Relaxed structures: Hf3N2

Biaxial strain was applied to Hf3N2 in the (0001) plane. Positive strain is tensile. The atoms and the rest of the lattice relaxed, so that the only stress is the imposed one.

Hf3N2 (R3m), -0.75% biaxial strain in the (0001) plane, relaxed in PBE (VASP):
{"group": "R3m", "cell": {"a": 3.165, "c": 23.942}, "sites": [["Hf", "3a", 0, 0, 0.001], ["Hf", "3a", 0, 0, 0.2229], ["Hf", "3a", 0, 0, 0.7772], ["N", "3a", 0, 0, 0.4976], ["N", "3a", 0, 0, 0.6123]]}

Hf3N2 (R3m), -0.75% biaxial strain in the (0001) plane, relaxed in PBEsol (CP2K):
{"group": "R3m", "cell": {"a": 3.136, "c": 23.73}, "sites": [["Hf", "3a", 0, 0, 0.0007], ["Hf", "3a", 0, 0, 0.2229], ["Hf", "3a", 0, 0, 0.7775], ["N", "3a", 0, 0, 0.4977], ["N", "3a", 0, 0, 0.6123]]}

Hf3N2 (R3m), +0.75% biaxial strain in the (0001) plane, relaxed in PBE (VASP):
{"group": "R3m", "cell": {"a": 3.213, "c": 23.697}, "sites": [["Hf", "3a", 0, 0, 0.2223], ["Hf", "3a", 0, 0, 0.7769], ["Hf", "3a", 0, 0, 0.9995], ["N", "3a", 0, 0, 0.3873], ["N", "3a", 0, 0, 0.5028]]}

Hf3N2 (R3m), +0.75% biaxial strain in the (0001) plane, relaxed in PBEsol (CP2K):
{"group": "R3m", "cell": {"a": 3.183, "c": 23.491}, "sites": [["Hf", "3a", 0, 0, 0.222], ["Hf", "3a", 0, 0, 0.777], ["Hf", "3a", 0, 0, 0.9998], ["N", "3a", 0, 0, 0.3874], ["N", "3a", 0, 0, 0.5027]]}

Hf3N2 (R3m), +1.5% biaxial strain in the (0001) plane, relaxed in PBE (VASP):
{"group": "R3m", "cell": {"a": 3.237, "c": 23.57}, "sites": [["Hf", "3a", 0, 0, 0.222], ["Hf", "3a", 0, 0, 0.7769], ["Hf", "3a", 0, 0, 0.9999], ["N", "3a", 0, 0, 0.387], ["N", "3a", 0, 0, 0.5031]]}

Hf3N2 (R3m), +1.5% biaxial strain in the (0001) plane, relaxed in PBEsol (CP2K):
{"group": "R3m", "cell": {"a": 3.207, "c": 23.367}, "sites": [["Hf", "3a", 0, 0, 0.0002], ["Hf", "3a", 0, 0, 0.2217], ["Hf", "3a", 0, 0, 0.7769], ["N", "3a", 0, 0, 0.3872], ["N", "3a", 0, 0, 0.5029]]}

Hf3N2 (R3m), +1.5% biaxial strain in the (0001) plane, other dimensions held, relaxed in PBE (VASP):
{"group": "R3m", "cell": {"a": 3.237, "c": 23.821}, "sites": [["Hf", "3a", 0, 0, 0.2219], ["Hf", "3a", 0, 0, 0.7769], ["Hf", "3a", 0, 0, 0.9999], ["N", "3a", 0, 0, 0.3873], ["N", "3a", 0, 0, 0.5029]]}

Hf3N2 (R3m), +1.5% biaxial strain in the (0001) plane, other dimensions held, relaxed in PBEsol (CP2K):
{"group": "R3m", "cell": {"a": 3.207, "c": 23.614}, "sites": [["Hf", "3a", 0, 0, 0.0002], ["Hf", "3a", 0, 0, 0.2217], ["Hf", "3a", 0, 0, 0.7769], ["N", "3a", 0, 0, 0.3874], ["N", "3a", 0, 0, 0.5027]]}
